Relaxed structures: K2NaYI6

In K2NaYI6, one I atom in 18 (site 2 of 2) was replaced by S, Br or Te. All runs used one cell of 30 atoms, in which the atoms and the lattice relaxed.

K2NaYI6 (R3), relaxed in HSE06:
{"group": "R3", "cell": {"a": 8.47, "c": 21.463}, "sites": [["I", "9b", 0.0214, 0.6118, 0.0456], ["I", "9b", 0.0754, 0.3423, 0.8825], ["K", "3a", 0, 0, 0.5061], ["K", "3a", 0, 0, 0.9998], ["Na", "3a", 0, 0, 0.7898], ["Y", "3a", 0, 0, 0.2946]]}

K2NaYI6 (R3), relaxed in PBEsol:
{"group": "R3", "cell": {"a": 8.356, "c": 20.882}, "sites": [["I", "9b", 0.0074, 0.409, 0.4525], ["I", "9b", 0.0751, 0.7212, 0.2868], ["K", "3a", 0, 0, 0.4919], ["K", "3a", 0, 0, 0.9995], ["Na", "3a", 0, 0, 0.2102], ["Y", "3a", 0, 0, 0.7057]]}

S substituting for I (site 2 of 2) in K2NaYI6 (R3), 1 in 18, spin-polarized, relaxed in HSE06:
30
Lattice="-8.47 0.0082 -0.0148 4.2419 -7.2905 -0.0497 0.0356 0.1652 21.331" pbc="T T T"
K -0.025 -0.104 0.007
I -2.665 -4.417 0.973
I -6.648 -2.921 0.958
I -3.412 -0.222 0.991
Na -0.004 -4.93 2.688
K -4.165 -2.544 3.657
I 2.569 -5.438 4.524
I -0.789 -2.342 4.602
I -1.483 -7.089 5.113
Y -0.021 0.031 6.383
K 0.177 -4.532 7.292
I -3.456 -4.737 7.899
S -7.043 -1.514 7.951
I -2.354 -0.334 8.233
Na -4.675 -2.202 9.39
K -4.126 -7.049 10.698
I -0.762 -7.071 11.589
I 2.467 -4.196 11.561
I -1.592 -2.829 11.603
Y 0.025 -4.694 13.299
K -4.175 -2.293 14.074
I 1.617 -6.603 15.071
I -2.368 -5.123 15.12
I 0.928 -2.447 15.137
Na 0.027 0.107 16.822
K 0.058 -4.762 17.829
I -5.007 -4.712 18.791
I -1.732 -1.858 18.815
I -5.854 -0.451 18.811
Y -4.203 -2.344 20.496

S substituting for I (site 2 of 2) in K2NaYI6 (R3), 1 in 18, spin-polarized, relaxed in PBEsol:
30
Lattice="-8.406 0.027 -0.0532 4.2258 -7.1926 -0.054 0.1321 0.2373 20.5731" pbc="T T T"
K -0.077 -0.15 0.041
I -2.666 -4.391 0.931
I -6.616 -2.88 0.93
I -3.425 -0.233 0.985
Na -0.056 -4.871 2.587
K -4.096 -2.582 3.61
I 2.495 -5.426 4.266
I -0.731 -2.3 4.405
I -1.307 -7.098 5.174
Y -0.038 0.067 6.16
K 0.246 -4.293 7.215
I -3.399 -4.486 7.384
S -6.934 -1.323 7.647
I -2.32 -0.165 8.012
Na -4.6 -2.07 8.944
K -3.944 -6.904 10.239
I -1.504 -2.79 11.029
I -0.65 -6.954 11.123
I 2.547 -4.111 11.054
Y 0.12 -4.573 12.769
K -4.04 -2.227 13.525
I 1.692 -6.461 14.53
I -2.243 -4.966 14.583
I 1.021 -2.334 14.558
Na 0.101 0.162 16.203
K 0.157 -4.622 17.225
I -4.883 -4.597 18.054
I -1.649 -1.757 18.087
I -5.754 -0.385 18.07
Y -4.106 -2.245 19.735

S substituting for I (site 2 of 2) in K2NaYI6 (R3), 1 in 18, spin-polarized, relaxed in r2SCAN:
30
Lattice="-8.4512 0.0089 -0.0154 4.233 -7.267 -0.0553 0.0375 0.1837 21.0972" pbc="T T T"
K -0.029 -0.112 0.018
I -2.649 -4.422 0.974
I -6.647 -2.916 0.959
I -3.402 -0.204 0.99
Na -0.017 -4.915 2.677
K -4.149 -2.545 3.633
I 2.552 -5.413 4.445
I -0.784 -2.34 4.535
I -1.455 -7.059 5.048
Y -0.022 0.04 6.312
K 0.183 -4.486 7.267
I -3.441 -4.677 7.79
S -7.021 -1.481 7.888
I -2.374 -0.311 8.143
Na -4.652 -2.177 9.297
K -4.108 -7.031 10.566
I -0.765 -7.056 11.441
I 2.467 -4.181 11.398
I -1.607 -2.814 11.428
Y 0.024 -4.668 13.142
K -4.163 -2.282 13.919
I 1.629 -6.579 14.909
I -2.373 -5.093 14.965
I 0.93 -2.403 14.961
Na 0.031 0.119 16.65
K 0.068 -4.731 17.646
I -4.995 -4.694 18.562
I -1.717 -1.837 18.583
I -5.847 -0.43 18.576
Y -4.193 -2.321 20.268

Br substituting for I (site 2 of 2) in K2NaYI6 (R3), 1 in 18, relaxed in HSE06:
30
Lattice="-8.432 -0.0185 0.0418 4.2 -7.3079 -0.0327 -0.1045 0.0341 21.3671" pbc="T T T"
K -8.404 -0.04 0.046
I -2.632 -4.362 1.006
I -6.597 -2.893 1.008
I -3.339 -0.187 1.009
Na 0.037 -4.917 2.69
K -4.174 -2.462 3.72
I 2.606 -5.408 4.64
I -0.749 -2.369 4.639
I -1.683 -6.854 4.761
Y -8.389 -0.035 6.416
K 0.056 -4.715 7.251
I -2.454 -0.398 8.092
I -3.391 -5.012 8.165
Br -7.059 -1.763 8.17
Na -4.476 -2.366 9.604
K -0.114 0 10.818
I 2.298 -4.34 11.611
I -0.932 -7.23 11.664
I -1.802 -2.971 11.69
Y -0.129 -4.847 13.356
K -4.33 -2.426 14.198
I 1.455 -6.737 15.139
I -2.517 -5.276 15.187
I 0.745 -2.573 15.172
Na -0.091 0.011 16.864
K -0.094 -4.873 17.898
I -5.113 -4.814 18.867
I -1.841 -1.948 18.864
I -5.948 -0.548 18.879
Y -4.297 -2.444 20.567

Br substituting for I (site 2 of 2) in K2NaYI6 (R3), 1 in 18, relaxed in PBEsol:
30
Lattice="-8.3107 -0.0204 0.0429 4.1376 -7.2098 -0.0368 -0.1086 0.0449 20.7994" pbc="T T T"
K -8.283 -0.04 0.062
I -2.585 -4.312 0.991
I -6.514 -2.86 0.999
I -3.292 -0.17 0.991
Na 0.033 -4.853 2.628
K -4.107 -2.423 3.645
I 2.566 -5.329 4.487
I -0.721 -2.339 4.477
I -1.637 -6.748 4.622
Y -8.264 -0.034 6.25
K 0.062 -4.64 7.083
I -2.433 -0.386 7.89
I -3.323 -4.951 7.983
Br -6.969 -1.753 7.998
Na -4.409 -2.339 9.342
K -0.123 -0.006 10.58
I -0.913 -7.137 11.31
I 2.264 -4.264 11.263
I -1.818 -2.933 11.335
Y -0.14 -4.775 12.983
K -4.277 -2.384 13.836
I 1.432 -6.644 14.741
I -2.499 -5.197 14.799
I 0.724 -2.518 14.771
Na -0.099 0.02 16.416
K -0.101 -4.801 17.448
I -5.036 -4.75 18.328
I -1.815 -1.898 18.326
I -5.886 -0.536 18.341
Y -4.242 -2.402 20.012

Br substituting for I (site 2 of 2) in K2NaYI6 (R3), 1 in 18, relaxed in r2SCAN:
30
Lattice="-8.4034 -0.0189 0.0456 4.1853 -7.2902 -0.0364 -0.1149 0.0394 21.1431" pbc="T T T"
K -8.374 -0.039 0.058
I -2.608 -4.364 1.007
I -6.591 -2.893 1.011
I -3.324 -0.169 1.009
Na 0.036 -4.907 2.677
K -4.151 -2.453 3.701
I 2.596 -5.388 4.564
I -0.737 -2.378 4.574
I -1.655 -6.835 4.703
Y -8.358 -0.034 6.352
K 0.067 -4.693 7.213
I -2.466 -0.409 8.007
I -3.378 -4.986 8.091
Br -7.028 -1.76 8.116
Na -4.463 -2.361 9.515
K -0.125 0.002 10.725
I -0.941 -7.217 11.511
I 2.282 -4.321 11.453
I -1.824 -2.952 11.542
Y -0.144 -4.832 13.207
K -4.33 -2.415 14.056
I 1.451 -6.727 14.981
I -2.541 -5.267 15.031
I 0.731 -2.545 15.016
Na -0.103 0.014 16.699
K -0.106 -4.857 17.721
I -5.108 -4.807 18.647
I -1.835 -1.936 18.644
I -5.946 -0.537 18.658
Y -4.293 -2.433 20.352

Te substituting for I (site 2 of 2) in K2NaYI6 (R3), 1 in 18, spin-polarized, relaxed in HSE06:
30
Lattice="-8.4572 0.0089 -0.0232 4.2364 -7.3379 -0.0385 0.058 0.1442 21.5735" pbc="T T T"
I -2.694 -4.376 0.936
I -6.668 -2.885 0.924
I -3.423 -0.181 0.951
Na -0.034 -4.913 2.639
K -4.226 -2.513 3.63
I 2.54 -5.463 4.558
I -0.855 -2.349 4.606
I -1.671 -6.98 4.74
Y -0.032 0.024 6.344
K 0.031 -4.87 7.129
I -3.422 -4.886 7.98
Te -6.853 -1.822 8.094
I -2.321 -0.4 8.26
Na -4.24 -2.387 9.862
K -4.092 -7.096 10.83
I -0.713 -7.113 11.826
I -1.536 -2.842 11.811
I -5.893 -4.267 11.872
Y 0.061 -4.744 13.544
K -4.15 -2.284 14.357
I -2.36 -5.144 15.33
I 1.597 -6.635 15.367
I 0.916 -2.462 15.363
Na -4.175 -7.204 16.982
K 0.046 -4.76 18.086
I -4.989 -4.701 18.999
I -1.72 -1.836 19.03
I -5.843 -0.431 19.015
Y -4.195 -2.327 20.705
K 0.022 0.105 21.562

Te substituting for I (site 2 of 2) in K2NaYI6 (R3), 1 in 18, spin-polarized, relaxed in PBEsol:
30
Lattice="-8.3874 0.026 -0.0371 4.2163 -7.2338 -0.0492 0.0947 0.1984 20.8516" pbc="T T T"
K -0.07 -0.089 0.009
I -2.683 -4.353 0.915
I -6.631 -2.863 0.91
I -3.42 -0.192 0.952
Na -0.072 -4.867 2.568
K -4.155 -2.528 3.584
I 2.5 -5.425 4.311
I -0.811 -2.313 4.418
I -1.526 -6.949 4.72
Y -0.05 0.057 6.141
K 0.102 -4.669 6.979
I -3.382 -4.664 7.58
Te -6.678 -1.625 7.78
I -2.297 -0.28 8.04
Na -4.154 -2.291 9.485
K -3.977 -6.92 10.425
I -1.501 -2.762 11.333
I -0.657 -6.987 11.366
I -5.839 -4.143 11.36
Y 0.089 -4.632 13.055
K -4.09 -2.217 13.855
I -2.307 -5.012 14.82
I 0.953 -2.373 14.842
I 1.612 -6.503 14.854
Na 4.276 -7.074 16.413
K 0.084 -4.643 17.523
I -4.913 -4.603 18.304
I -1.694 -1.758 18.345
I -5.79 -0.385 18.33
Y -4.147 -2.254 19.999

Te substituting for I (site 2 of 2) in K2NaYI6 (R3), 1 in 18, spin-polarized, relaxed in r2SCAN:
30
Lattice="-8.4397 0.0127 -0.0277 4.231 -7.3129 -0.0364 0.0698 0.1456 21.3522" pbc="T T T"
K -0.04 -0.049 -0.001
I -2.676 -4.377 0.937
I -6.671 -2.882 0.924
I -3.416 -0.163 0.95
Na -0.039 -4.899 2.629
K -4.21 -2.509 3.61
I 2.531 -5.443 4.485
I -0.85 -2.351 4.538
I -1.647 -6.952 4.675
Y -0.03 0.028 6.281
K 0.037 -4.839 7.068
I -3.408 -4.825 7.889
Te -6.817 -1.797 8.023
I -2.338 -0.377 8.182
Na -4.209 -2.366 9.771
K -4.068 -7.068 10.72
I -0.701 -7.104 11.684
I -5.864 -4.249 11.721
I -1.525 -2.827 11.657
Y 0.073 -4.729 13.403
K -4.132 -2.279 14.213
I 1.617 -6.624 15.222
I -2.359 -5.13 15.181
I 0.928 -2.434 15.213
Na -4.155 -7.175 16.82
K 0.058 -4.743 17.919
I -4.971 -4.697 18.782
I -1.699 -1.828 18.811
I -5.829 -0.424 18.795
Y -4.176 -2.32 20.49
